Crystal record: Cu2TiP2Cl2 (Fmm2)

Cu2TiP2Cl2 was derived from Cu2GeP2Cl2 (Fmm2; itself made from Zn2GeSe4 by substitution) by replacing Ge by Si, then replacing Si by Ti.

How was it computed?
The geometry is from PBE+D3(BJ) (VASP, 500 eV cutoff) under symmetry constraints. Single-point runs followed with r2SCAN+rVV10 (VASP).

Computing times, on virtual CPUs of a shared server
Method | k-points | One run
PBE+D3(BJ) (VASP) | 8×8×8 | 2.6 min on 2 CPUs
r2SCAN+rVV10 (VASP) | 8×8×8 | 16 min on 4 CPUs
One run is the wall time to compute the 7-atom cell from scratch, at fixed geometry with those k-points, plus any analysis of its bands, orbitals and charges, which differs between methods.

The cell's proportions changed by 28% as it relaxed. A machine-learned potential finds that this structure, once disturbed, distorts and gains at least 102 meV per atom. The formation energy's elemental references include orthorhombic P.

What does the calculation predict?
Property | Method and value
Band gap (eV) | PBE+D3(BJ) gives 0.16, r2SCAN+rVV10 gives 0.26
Formation energy (eV/atom) | PBE+D3(BJ) gives −0.391
Volume per atom (Å³) | PBE+D3(BJ) gives 19.91

Where are the atoms?
The crystal is orthorhombic, Fmm2 (No. 42), with a = 6.040 Å, b = 8.117 Å, c = 11.369 Å. Its sites are P 8d (0.320, 0, 0.3627); Cl 8c (0, 0.280, 0.1028); Cu 8b (1/4, 1/4, 0.2930); Ti 4a (0, 0, 0.4831). Ti has 2 Cl at 2.25 and 2 P at 2.37 Å.